Crystal record: LaRu2Zn (P63/mmc)

LaRu2Zn was built from LaNi2Zn (P63/mmc) by replacing Ni by Ru.

How was it computed?
The geometry is from PBEsol (VASP, 450 eV cutoff) under symmetry constraints. Values from the machine-learned potential MACE-MPA-0 follow a separate relaxation.

Computing times, on virtual CPUs of a shared server
Method | k-points | One run
PBEsol (VASP) | 7×7×2 | 2 min on 16 CPUs
MACE-MPA-0 | n/a | under 1 s on 1 CPU
One run is the wall time to compute the 24-atom cell from scratch, at fixed geometry with those k-points, plus any analysis of its bands, orbitals and charges, which differs between methods.

A machine-learned potential finds that this structure, once disturbed, distorts and gains at least 7 meV per atom. The density of states is a broadened average over interpolated bands, and can be 20% or more from the value at the Fermi level itself.

Where are the atoms?
Hexagonal, P63/mmc (No. 194), with a = 5.343 Å, c = 17.085 Å
Ru 12k (0.1679, 0.3357, 0.1280)
Zn 2b (0, 0, 1/4), 2c (1/3, 2/3, 1/4), 2a (0, 0, 0)
La 2d (2/3, 1/3, 1/4), 4f (2/3, 1/3, 0.0435)

What does the calculation predict?
Property | Method and value
Formation energy (eV/atom) | PBEsol gives −0.124, MACE-MPA-0 gives −0.172
Volume per atom (Å³) | PBEsol gives 17.60, MACE-MPA-0 gives 18.50
Bulk modulus (GPa) | MACE-MPA-0 gives 121
Density of states within 0.4 eV of E_F (states/eV per atom) | PBEsol gives 1.08

It has no band gap in PBEsol, and the states at the Fermi level are mainly Ru d.

What is known of its stability?
At 0 K, MACE-MPA-0 finds no imaginary vibration at the zone centre.